Relaxed structures: CdHg2Te3

In CdHg2Te3, one Hg atom in 8 (site 3 of 4) was replaced by Ga or Tl. All runs used one cell of 24 atoms, in which the atoms and the lattice relaxed.

CdHg2Te3 (Pm), relaxed in r2SCAN+D4:
{"group": "Pm", "cell": {"a": 8.008, "b": 4.628, "c": 11.323, "beta": 90.01}, "sites": [["Cd", "1a", 0.9991, 0, 0.0002], ["Cd", "1b", 0.1661, 0.5, 0.6671], ["Hg", "1a", 0.3335, 0, 0.3336], ["Hg", "1a", 0.6669, 0, 0.6663], ["Hg", "1b", 0.4992, 0.5, 0.9999], ["Hg", "1b", 0.8338, 0.5, 0.333], ["Te", "1a", 0.001, 0, 0.7503], ["Te", "1a", 0.3325, 0, 0.0835], ["Te", "1a", 0.6673, 0, 0.4164], ["Te", "1b", 0.1671, 0.5, 0.4174], ["Te", "1b", 0.4998, 0.5, 0.7496], ["Te", "1b", 0.8336, 0.5, 0.0827]]}

Ga substituting for Hg (site 3 of 4) in CdHg2Te3 (Pm), 1 in 8, relaxed in r2SCAN:
24
Lattice="8.0128 -4.6653 0.0196 -8.0128 -4.6653 -0.0196 -0.0277 -4.6653 -11.3411" pbc="T T T"
Hg -4.017 -11.663 -11.343
Cd -0.021 -9.349 -11.286
Cd -0.021 -4.647 -11.286
Te -2.708 -9.329 -10.398
Te 5.305 -9.332 -10.378
Te 1.295 -6.998 -10.414
Te 1.333 -11.663 -10.273
Ga 1.304 -11.663 -7.563
Hg -2.665 -9.305 -7.564
Hg 1.303 -6.998 -7.578
Hg -2.665 -4.691 -7.564
Te 2.578 -9.432 -6.691
Te 2.578 -4.564 -6.691
Te -1.355 -6.998 -6.563
Te 6.754 -6.998 -6.618
Hg -5.361 -4.7 -3.828
Hg 2.652 -4.631 -3.809
Cd -1.311 -2.333 -3.755
Cd -1.333 -6.998 -3.73
Te 3.969 -6.998 -2.92
Te -0.017 -9.325 -2.792
Te -4.026 -6.998 -2.845
Te -0.017 -4.671 -2.792
Hg -3.941 -2.333 -0.095

Ga substituting for Hg (site 3 of 4) in CdHg2Te3 (Pm), 1 in 8, relaxed in PBEsol:
24
Lattice="7.9473 -4.6082 0.0082 -7.9473 -4.6082 -0.0082 -0.0116 -4.6082 -11.232" pbc="T T T"
Cd -0.003 -9.229 -11.186
Cd -0.003 -4.596 -11.186
Te -2.661 -9.216 -10.303
Te 5.286 -9.217 -10.294
Te 1.312 -6.912 -10.315
Te 1.332 -11.521 -10.182
Ga 1.299 -11.521 -7.481
Hg -2.637 -9.194 -7.498
Hg 1.287 -6.912 -7.506
Hg -2.637 -4.63 -7.498
Te 2.584 -9.302 -6.621
Te 6.693 -6.912 -6.556
Te 2.584 -4.523 -6.621
Te -1.338 -6.912 -6.5
Hg -5.315 -4.632 -3.781
Hg 2.632 -4.584 -3.773
Cd -1.32 -6.912 -3.694
Cd -1.301 -2.304 -3.717
Te 3.951 -6.912 -2.878
Te -0.006 -9.212 -2.769
Te -3.984 -6.912 -2.82
Te -0.006 -4.613 -2.769
Hg 4.005 -6.912 -0.053
Hg -3.957 -6.912 -0.008

Ga substituting for Hg (site 3 of 4) in CdHg2Te3 (Pm), 1 in 8, relaxed in r2SCAN+D4:
24
Lattice="7.9756 -4.6461 0.0199 -7.9756 -4.6461 -0.0199 -0.0281 -4.6461 -11.2865" pbc="T T T"
Hg -3.997 -11.615 -11.286
Cd -7.996 -9.272 -11.25
Cd -0.021 -9.313 -11.23
Te 1.288 -6.969 -10.365
Te -2.696 -9.29 -10.347
Te 5.279 -9.295 -10.327
Te 1.329 -11.615 -10.225
Ga 1.298 -11.615 -7.527
Hg -2.655 -9.269 -7.523
Hg 1.301 -6.969 -7.54
Hg -2.655 -4.67 -7.523
Te 2.565 -9.392 -6.658
Te 2.565 -4.546 -6.658
Te 6.722 -6.969 -6.586
Te -1.348 -6.969 -6.533
Hg -5.338 -4.682 -3.811
Hg 2.637 -4.61 -3.791
Cd -1.326 -6.969 -3.713
Cd -1.304 -2.323 -3.738
Te 3.95 -6.969 -2.912
Te -0.018 -9.287 -2.778
Te -4.007 -6.969 -2.831
Te -0.018 -4.652 -2.778
Hg -3.924 -2.323 -0.1

Ga substituting for Hg (site 3 of 4) in CdHg2Te3 (Pm), 1 in 8, relaxed in HSE06:
24
Lattice="8.0322 -4.6607 0.0113 -8.0322 -4.6607 -0.0113 -0.0161 -4.6607 -11.3264" pbc="T T T"
Cd -0.011 -9.334 -11.281
Cd -0.011 -4.648 -11.281
Te -2.702 -9.326 -10.388
Te 5.33 -9.317 -10.377
Te 1.32 -6.991 -10.397
Te 1.344 -11.652 -10.259
Hg -2.677 -9.298 -7.554
Hg 1.322 -6.991 -7.561
Hg -2.677 -4.684 -7.554
Ga -6.708 -6.991 -7.542
Te 2.608 -9.404 -6.666
Te 2.608 -4.578 -6.666
Te -1.347 -6.991 -6.585
Te 6.767 -6.991 -6.636
Hg -5.372 -4.682 -3.798
Hg 2.66 -4.639 -3.787
Cd -1.32 -2.33 -3.765
Cd -1.335 -6.991 -3.749
Te 3.99 -6.991 -2.889
Te -0.01 -9.316 -2.804
Te -4.029 -6.991 -2.849
Te -0.01 -4.666 -2.804
Hg -3.97 -2.33 -0.052
Hg -4.009 -6.991 -0.01

Tl substituting for Hg (site 3 of 4) in CdHg2Te3 (Pm), 1 in 8, relaxed in r2SCAN:
24
Lattice="8.0673 -4.6796 0.0224 -8.0673 -4.6796 -0.0224 -0.0317 -4.6796 -11.4517" pbc="T T T"
Hg -4.061 -7.019 -11.44
Te 1.279 -11.699 -10.606
Te 1.287 -7.019 -10.563
Te -2.733 -9.365 -10.484
Te 5.335 -9.353 -10.462
Hg 1.089 -7.019 -7.753
Hg -2.699 -9.458 -7.636
Hg 5.368 -9.261 -7.614
Tl -6.432 -7.019 -7.609
Te -1.505 -7.019 -6.68
Te 2.716 -9.089 -6.594
Te 6.802 -7.019 -6.647
Te 2.716 -4.95 -6.594
Cd -1.354 -7.019 -3.83
Cd 6.713 -7.019 -3.816
Hg -5.381 -4.65 -3.769
Hg 2.687 -4.709 -3.747
Te -0.036 -9.358 -2.885
Te -4.055 -7.019 -2.884
Te -0.036 -4.681 -2.885
Te 4.061 -7.019 -2.799
Hg -4.007 -7.019 -0.025
Cd -0.034 -4.675 -0.039
Cd 8.033 -4.685 -0.016

Tl substituting for Hg (site 3 of 4) in CdHg2Te3 (Pm), 1 in 8, relaxed in PBEsol:
24
Lattice="7.9951 -4.6345 0.0165 -7.9951 -4.6345 -0.0165 -0.0233 -4.6345 -11.3435" pbc="T T T"
Te 1.299 -11.586 -10.546
Te -2.69 -9.276 -10.388
Te 5.305 -9.262 -10.371
Te 1.292 -6.952 -10.434
Hg -2.674 -9.29 -7.57
Hg 5.322 -9.248 -7.554
Tl -6.554 -6.952 -7.582
Hg 1.221 -6.952 -7.626
Te -1.4 -6.952 -6.608
Te 6.628 -6.952 -6.572
Te 2.691 -9.11 -6.541
Te 2.691 -4.793 -6.541
Cd -1.333 -6.952 -3.782
Cd 6.649 -6.952 -3.767
Hg -5.331 -4.624 -3.735
Hg 2.664 -4.645 -3.719
Te -0.029 -9.274 -2.852
Te -0.029 -4.629 -2.852
Te -4.003 -6.952 -2.841
Te 4.007 -6.952 -2.797
Hg -3.987 -6.952 -0.012
Cd -0.023 -4.62 -0.033
Cd 7.972 -4.649 -0.016
Hg -3.953 -2.317 -0.008

Tl substituting for Hg (site 3 of 4) in CdHg2Te3 (Pm), 1 in 8, relaxed in r2SCAN+D4 (doubtful: this method may have relaxed the cell to another structure than the given one):
24
Lattice="8.0161 -4.6261 0.0237 -8.0161 -4.6261 -0.0237 -0.0337 -4.6261 -11.3469" pbc="T T T"
Hg 3.83 -11.565 -11.231
Te 1.336 -6.939 -10.618
Te 5.328 -9.273 -10.368
Te -2.688 -9.231 -10.392
Te 1.237 -11.565 -10.224
Hg 0.594 -6.939 -7.984
Hg -2.71 -9.519 -7.571
Hg 5.306 -8.986 -7.547
Tl -6.001 -6.939 -7.196
Te 2.641 -8.658 -6.588
Te -1.762 -6.939 -6.611
Te 6.943 -6.939 -6.555
Te 2.641 -5.22 -6.588
Hg 2.702 -9.164 -3.78
Cd -1.354 -6.939 -3.799
Hg 2.702 -4.714 -3.78
Cd -1.32 -2.313 -3.772
Te -0.001 -9.22 -2.861
Te -4.063 -6.939 -2.926
Te -0.001 -4.658 -2.861
Te 4.076 -6.939 -2.703
Hg -3.828 -6.939 -0.084
Cd 0.009 -9.192 -0.038
Cd 0.009 -4.687 -0.038
